Relaxed structures: BN

The crystal structure of BN was changed from zinc blende to wurtzite, Fmm2, P-6m2 or WC type. The composition was held, and the atoms and the lattice relaxed within each structure's symmetry.

BN (Fmm2), relaxed in rVV10 (VASP):
{"group": "Fmm2", "cell": {"a": 2.517, "b": 6.597, "c": 4.353}, "sites": [["B", "4a", 0, 0, 0.9999], ["N", "4a", 0, 0, 0.3334]]}

BN (P-6m2), started as P-6m2, relaxed in rVV10 (VASP):
{"group": "P-6m2", "cell": {"a": 2.515, "c": 6.534}, "sites": [["B", "1a", 0, 0, 0], ["B", "1d", "1/3", "2/3", 0.5], ["N", "1c", "1/3", "2/3", 0], ["N", "1f", "2/3", "1/3", 0.5]]}

BN (P-6m2), started as WC type, unstable to distortion according to a learned potential, relaxed in rVV10 (VASP):
{"group": "P-6m2", "cell": {"a": 2.497, "c": 2.242}, "sites": [["B", "1a", 0, 0, 0], ["N", "1d", "1/3", "2/3", 0.5]]}
